Relaxed structures: SrTa4O11

In SrTa4O11, one Ta atom in 8 (site 2 of 2) was replaced by V, Zr or Hf. All runs used one cell of 32 atoms, in which the atoms and the lattice relaxed.

SrTa4O11 (P6322), relaxed in r2SCAN+D3(BJ)-ATM:
{"group": "P6_322", "cell": {"a": 6.252, "c": 12.342}, "sites": [["O", "4f", "1/3", "2/3", 0.0345], ["O", "6g", 0, 0.2453, 0], ["O", "12i", 0.0622, 0.4335, 0.6544], ["Sr", "2c", "1/3", "2/3", 0.25], ["Ta", "2d", "1/3", "2/3", 0.75], ["Ta", "6g", 0, 0.3571, 0.5]]}

V substituting for Ta (site 2 of 2) in SrTa4O11 (P6322), 1 in 8, relaxed in HSE06:
32
Lattice="6.3779 0 0 -3.189 5.3423 -0.0381 0 -0.088 12.1609" pbc="T T T"
O 1.265 0 0
V 4.354 0 0
Ta -2.03 3.439 -0.022
O 2.276 4.077 0.082
O -0.1 3.471 0.379
O 3.811 0.32 1.711
O 1.571 1.941 1.884
O 4.131 3.054 1.88
Ta 3.198 1.748 2.994
Sr 0.014 3.515 2.971
O 2.615 0.277 4.182
O 4.802 1.932 4.158
O 2.239 3 4.166
O 0.041 3.538 5.642
O 0.836 1.315 6.049
Ta 2.233 -0.044 6.08
O 4.988 -0.044 6.08
Ta -1.124 1.878 6.053
Ta 2.065 3.376 6.07
O -2.353 3.94 6.074
O 3.23 1.716 6.481
O -0.574 4.978 7.941
O -0.95 2.255 7.956
O 1.613 3.322 7.965
Ta 0.009 3.507 9.129
Sr 3.203 1.739 9.151
O 0.943 2.2 10.243
O -1.618 3.313 10.239
O 0.622 4.935 10.412
O 3.089 1.783 11.743
O 5.465 1.178 12.041
Ta 1.159 1.815 12.145

V substituting for Ta (site 2 of 2) in SrTa4O11 (P6322), 1 in 8, relaxed in PBEsol:
32
Lattice="6.3659 0 0 -3.1829 5.3098 -0.0353 0 -0.0808 12.2098" pbc="T T T"
O 1.259 0 0
V 4.317 0 0
Ta -2.027 3.398 -0.021
O 2.288 4.02 0.046
O -0.079 3.506 0.377
O 3.81 0.319 1.733
O 1.569 1.942 1.892
O 4.136 3.045 1.89
Ta 3.19 1.743 3.009
Sr 0.009 3.494 2.984
O 2.604 0.277 4.199
O 4.79 1.927 4.176
O 2.231 2.999 4.182
O 0.036 3.52 5.653
Ta 2.242 -0.04 6.105
O 4.964 -0.04 6.105
O 0.834 1.32 6.07
Ta -1.136 1.886 6.08
Ta 2.047 3.343 6.095
O -2.349 3.91 6.104
O 3.219 1.709 6.521
O -0.952 2.23 7.992
O 1.607 3.302 7.998
O -0.579 4.952 7.976
Sr 3.192 1.735 9.191
Ta 0.007 3.486 9.166
O 0.953 2.184 10.285
O -1.614 3.287 10.282
O 0.627 4.91 10.442
O 3.104 1.723 11.797
O 5.471 1.209 12.129
Ta 1.156 1.831 12.195

V substituting for Ta (site 2 of 2) in SrTa4O11 (P6322), 1 in 8, relaxed in r2SCAN:
32
Lattice="6.3785 0 0 -3.1893 5.3418 -0.0348 0 -0.0803 12.2037" pbc="T T T"
O 1.274 0 0
V 4.34 0 0
Ta -2.028 3.432 -0.02
O 2.289 4.059 0.065
O -0.087 3.499 0.378
O 3.818 0.322 1.73
O 1.571 1.943 1.891
O 4.135 3.059 1.888
Ta 3.197 1.752 3.007
Sr 0.012 3.518 2.986
O 2.607 0.283 4.198
O 4.801 1.934 4.176
O 2.239 3.01 4.182
O 0.036 3.541 5.661
Ta 2.236 -0.04 6.102
O 4.974 -0.04 6.102
O 0.831 1.318 6.07
Ta -1.129 1.884 6.076
Ta 2.06 3.377 6.092
O -2.358 3.944 6.099
O 3.226 1.721 6.508
O -0.95 2.251 7.987
O 1.611 3.327 7.993
O -0.582 4.979 7.971
Sr 3.202 1.743 9.183
Ta 0.007 3.509 9.161
O 0.945 2.203 10.281
O -1.619 3.319 10.278
O 0.628 4.94 10.439
O 3.102 1.762 11.791
O 5.478 1.203 12.104
Ta 1.161 1.83 12.189

V substituting for Ta (site 2 of 2) in SrTa4O11 (P6322), 1 in 8, relaxed in r2SCAN+D3(BJ)-ATM:
32
Lattice="6.3671 0 0 -3.1836 5.3289 -0.0345 0 -0.0794 12.1895" pbc="T T T"
O 1.272 0 0
V 4.33 0 0
Ta -2.025 3.421 -0.02
O 2.287 4.044 0.061
O -0.084 3.5 0.377
O 3.815 0.32 1.73
O 1.564 1.935 1.891
O 4.128 3.058 1.888
Ta 3.19 1.75 3.004
Sr 0.012 3.51 2.982
O 2.598 0.282 4.191
O 4.795 1.926 4.169
O 2.236 3.01 4.175
O 0.035 3.533 5.651
Ta 2.233 -0.04 6.095
O 4.962 -0.04 6.095
O 0.83 1.318 6.062
Ta -1.13 1.882 6.069
Ta 2.054 3.367 6.086
O -2.354 3.932 6.093
O 3.219 1.716 6.504
O -0.947 2.239 7.98
O 1.611 3.323 7.986
O -0.585 4.967 7.964
Sr 3.196 1.739 9.173
Ta 0.007 3.5 9.151
O 0.944 2.191 10.267
O -1.619 3.314 10.264
O 0.631 4.929 10.425
O 3.1 1.75 11.778
O 5.47 1.206 12.095
Ta 1.159 1.828 12.175

Zr substituting for Ta (site 2 of 2) in SrTa4O11 (P6322), 1 in 8, spin-polarized, relaxed in HSE06:
32
Lattice="6.3783 0 0 -3.1891 5.4303 0.0088 0 0.0202 12.3318" pbc="T T T"
O 1.686 0 0
Zr 3.969 0 0
O -0.644 1.096 0.045
Ta -2.033 3.541 0.008
O -0.011 3.481 0.4
O 1.644 2.083 1.87
O 4.21 3.056 1.877
O 3.77 0.322 2.013
Ta 3.205 1.796 3.099
Sr 0.002 3.601 3.132
O 2.536 0.361 4.29
O 4.753 2.059 4.275
O 2.172 3.069 4.277
O -0.024 3.643 5.765
Ta 2.158 0.01 6.166
O 4.897 0.01 6.166
O 0.749 1.358 6.167
Ta 5.208 1.944 6.187
Ta 2.019 3.506 6.154
O 3.938 4.092 6.173
O 3.165 1.807 6.575
O -1.017 2.381 8.064
O 1.564 3.391 8.065
O -0.653 5.09 8.05
Sr 3.191 1.85 9.209
Ta 0.016 3.654 9.241
O 0.58 5.129 10.328
O 1.021 2.395 10.464
O -1.545 3.367 10.471
O 3.178 1.97 11.94
Ta 1.156 1.909 12.333
O 2.545 4.354 12.296

Zr substituting for Ta (site 2 of 2) in SrTa4O11 (P6322), 1 in 8, spin-polarized, relaxed in PBEsol (doubtful):
32
Lattice="6.3243 0 0 -3.1621 5.3943 0.0058 0 0.0131 12.4112" pbc="T T T"
O 1.532 0 0
Zr 4.05 0 0
O -0.738 1.386 0.028
Ta 1.163 1.957 0.015
O -0.005 3.553 0.478
O 1.605 2.018 1.92
O 4.149 3.054 1.917
O 3.799 0.32 2.027
Ta 3.188 1.79 3.097
Sr 0.001 3.581 3.127
O 2.536 0.342 4.32
O 4.725 2.054 4.314
O 2.152 3.044 4.31
O -0.017 3.617 5.793
Ta 2.196 0.007 6.206
O 4.834 0.007 6.206
O 0.756 1.352 6.201
Ta 5.164 1.951 6.222
Ta 2.002 3.456 6.195
O 3.918 4.055 6.216
O 3.145 1.791 6.624
O -1.01 2.364 8.107
O 1.563 3.354 8.103
O -0.626 5.065 8.097
Sr 3.163 1.826 9.29
Ta 0.026 3.617 9.32
O 0.637 5.087 10.39
O 0.987 2.354 10.5
O -1.557 3.389 10.497
O 3.157 1.854 11.939
Ta -1.999 3.451 12.402
O 2.424 4.021 12.389

Zr substituting for Ta (site 2 of 2) in SrTa4O11 (P6322), 1 in 8, spin-polarized, relaxed in r2SCAN:
32
Lattice="6.3813 0 0 -3.1907 5.4388 0.0074 0 0.0169 12.3631" pbc="T T T"
O 1.667 0 0
Zr 3.981 0 0
O -0.659 1.144 0.043
Ta 1.154 1.9 0.001
Ta -2.036 3.539 0.006
O -0.01 3.495 0.412
O 1.646 2.079 1.877
O 4.211 3.059 1.883
O 3.782 0.319 2.019
Ta 3.209 1.797 3.107
Sr 0.002 3.604 3.137
O 2.536 0.359 4.299
O 4.757 2.058 4.287
O 2.177 3.074 4.286
O -0.024 3.646 5.778
Ta 2.169 0.008 6.182
O 4.89 0.008 6.182
O 0.75 1.357 6.182
Ta 5.212 1.947 6.203
Ta 2.021 3.509 6.168
O 3.941 4.099 6.189
O 3.167 1.809 6.592
O -1.014 2.382 8.084
O 1.567 3.397 8.083
O -0.655 5.097 8.072
Sr 3.193 1.852 9.233
Ta 0.018 3.659 9.264
O 0.591 5.136 10.351
O 1.02 2.397 10.487
O -1.545 3.377 10.494
O 3.181 1.96 11.958
O 2.532 4.312 12.328

Zr substituting for Ta (site 2 of 2) in SrTa4O11 (P6322), 1 in 8, spin-polarized, relaxed in r2SCAN+D3(BJ)-ATM:
32
Lattice="6.3719 0 0 -3.1859 5.4267 0.0069 0 0.0159 12.3492" pbc="T T T"
O 1.664 0 0
Zr 3.973 0 0
O -0.66 1.143 0.043
Ta -2.032 3.528 0.006
O -0.011 3.488 0.414
O 1.642 2.073 1.876
O 4.204 3.055 1.883
O 3.781 0.315 2.018
Ta 3.204 1.792 3.104
Sr 0.003 3.594 3.134
O 2.528 0.356 4.291
O 4.753 2.051 4.28
O 2.175 3.071 4.279
O -0.024 3.639 5.769
Ta 2.166 0.008 6.175
O 4.881 0.008 6.175
O 0.751 1.357 6.173
Ta 5.202 1.945 6.195
Ta 2.016 3.498 6.161
O 3.937 4.085 6.183
O 3.162 1.804 6.587
O -1.011 2.371 8.078
O 1.567 3.392 8.076
O -0.658 5.087 8.065
Sr 3.189 1.849 9.222
Ta 0.018 3.65 9.252
O 0.595 5.127 10.338
O 1.018 2.388 10.473
O -1.544 3.369 10.48
O 3.175 1.955 11.943
O 2.526 4.3 12.313
Ta 1.154 1.915 12.35

Hf substituting for Ta (site 2 of 2) in SrTa4O11 (P6322), 1 in 8, spin-polarized, relaxed in HSE06:
32
Lattice="6.3655 0 0 -3.1827 5.4329 0.0068 0 0.0155 12.3311" pbc="T T T"
O 1.684 0 0
Hf 3.955 0 0
O 5.715 1.096 0.035
Ta -2.035 3.544 0.007
O -0.011 3.49 0.397
O 1.638 2.081 1.868
O 4.203 3.055 1.875
O 3.767 0.321 2.008
Ta 3.201 1.792 3.097
Sr 0.004 3.603 3.129
O 2.532 0.358 4.288
O 4.747 2.056 4.273
O 2.169 3.067 4.275
O -0.024 3.641 5.763
Ta 2.163 0.008 6.166
O 4.876 0.008 6.166
O 0.748 1.353 6.167
Ta 5.2 1.942 6.186
Ta 2.018 3.506 6.152
O 3.931 4.096 6.171
O 3.159 1.807 6.575
O -1.013 2.381 8.063
O 1.564 3.392 8.065
O -0.651 5.091 8.05
Sr 3.187 1.845 9.209
Ta 0.018 3.657 9.241
O 0.584 5.128 10.33
O 1.02 2.393 10.463
O -1.545 3.367 10.47
O 3.172 1.958 11.941
Ta 1.148 1.905 12.331
O 2.532 4.352 12.303

Hf substituting for Ta (site 2 of 2) in SrTa4O11 (P6322), 1 in 8, spin-polarized, relaxed in PBEsol:
32
Lattice="6.2971 0 0 -3.1486 5.4027 0.0042 0 0.0094 12.4136" pbc="T T T"
O 1.516 0 0
Hf 4.036 0 0
O -0.747 1.397 0.017
Ta 1.15 1.967 0.012
O -0.006 3.577 0.478
O 1.59 2.014 1.922
O 4.128 3.06 1.921
O 3.794 0.327 2.017
Ta 3.174 1.789 3.095
Sr 0.002 3.593 3.121
O 2.527 0.34 4.316
O 4.712 2.05 4.314
O 2.147 3.047 4.309
O -0.015 3.616 5.789
Ta 2.209 0.005 6.207
O 4.787 0.005 6.207
O 0.756 1.344 6.204
Ta 5.148 1.95 6.224
Ta 2 3.462 6.194
O 3.905 4.068 6.213
O 3.133 1.796 6.629
O -1.002 2.365 8.109
O 1.563 3.362 8.104
O -0.621 5.072 8.102
Sr 3.151 1.82 9.297
Ta 0.025 3.623 9.323
O 0.645 5.085 10.401
O 0.98 2.353 10.497
O -1.559 3.398 10.496
O 3.143 1.836 11.94
Ta -1.998 3.446 12.405
O 2.401 4.015 12.401

Hf substituting for Ta (site 2 of 2) in SrTa4O11 (P6322), 1 in 8, spin-polarized, relaxed in r2SCAN:
32
Lattice="6.3623 0 0 -3.1812 5.4399 0.0045 0 0.0103 12.3601" pbc="T T T"
O 1.665 0 0
Hf 3.961 0 0
O 5.694 1.138 0.032
Ta -2.037 3.541 0.005
O -0.01 3.506 0.405
O 1.634 2.076 1.875
O 4.199 3.058 1.881
O 3.773 0.318 2.007
Ta 3.202 1.791 3.102
Sr 0.005 3.606 3.132
O 2.531 0.355 4.294
O 4.749 2.051 4.283
O 2.173 3.07 4.283
O -0.022 3.641 5.772
Ta 2.177 0.005 6.18
O 4.86 0.005 6.18
O 0.75 1.349 6.18
Ta 5.201 1.943 6.2
Ta 2.02 3.507 6.165
O 3.931 4.102 6.184
O 3.159 1.809 6.592
O -1.008 2.38 8.081
O 1.567 3.399 8.082
O -0.65 5.096 8.07
Sr 3.186 1.844 9.233
Ta 0.021 3.659 9.263
O 0.592 5.132 10.357
O 1.018 2.392 10.484
O -1.547 3.374 10.49
O 3.171 1.945 11.96
O 2.513 4.312 12.333
Ta 1.144 1.91 12.36

Hf substituting for Ta (site 2 of 2) in SrTa4O11 (P6322), 1 in 8, spin-polarized, relaxed in r2SCAN+D3(BJ)-ATM:
32
Lattice="6.3529 0 0 -3.1765 5.429 0.0038 0 0.0087 12.3451" pbc="T T T"
O 1.662 0 0
Hf 3.954 0 0
O 5.684 1.138 0.031
Ta -2.034 3.532 0.005
O -0.011 3.499 0.406
O 1.63 2.069 1.873
O 4.192 3.055 1.881
O 3.773 0.315 2.006
Ta 3.197 1.787 3.098
Sr 0.005 3.597 3.127
O 2.523 0.352 4.286
O 4.744 2.044 4.276
O 2.171 3.067 4.275
O -0.022 3.634 5.763
Ta 2.176 0.004 6.173
O 4.852 0.004 6.173
O 0.75 1.349 6.172
Ta 5.192 1.941 6.192
Ta 2.015 3.497 6.157
O 3.927 4.089 6.177
O 3.154 1.804 6.586
O -1.005 2.371 8.074
O 1.568 3.393 8.073
O -0.653 5.086 8.063
Sr 3.181 1.84 9.222
Ta 0.021 3.651 9.251
O 0.597 5.123 10.343
O 1.016 2.382 10.468
O -1.546 3.368 10.476
O 3.166 1.939 11.943
Ta 1.142 1.906 12.344
O 2.507 4.3 12.318
